Relaxed structures: V2WMoS8

In V2WMoS8, every S atom was replaced by O, Se or Te. Each began in the structure of V2WMoS8, and the atoms and the lattice relaxed within its symmetry.

V2WMoSe8 (P-6m2), held on the lattice of V2WMoS8, spin-polarized, relaxed in rev-vdW-DF2 (VASP):
{"group": "P-6m2", "cell": {"a": 3.165, "c": 24.184}, "sites": [["Mo", "1a", 0, 0, 0], ["Se", "2g", 0, 0, 0.1831], ["Se", "2g", 0, 0, 0.316], ["Se", "2h", "1/3", "2/3", 0.0706], ["Se", "2h", "1/3", "2/3", 0.4288], ["V", "2h", "1/3", "2/3", 0.2495], ["W", "1b", 0, 0, 0.5]]}
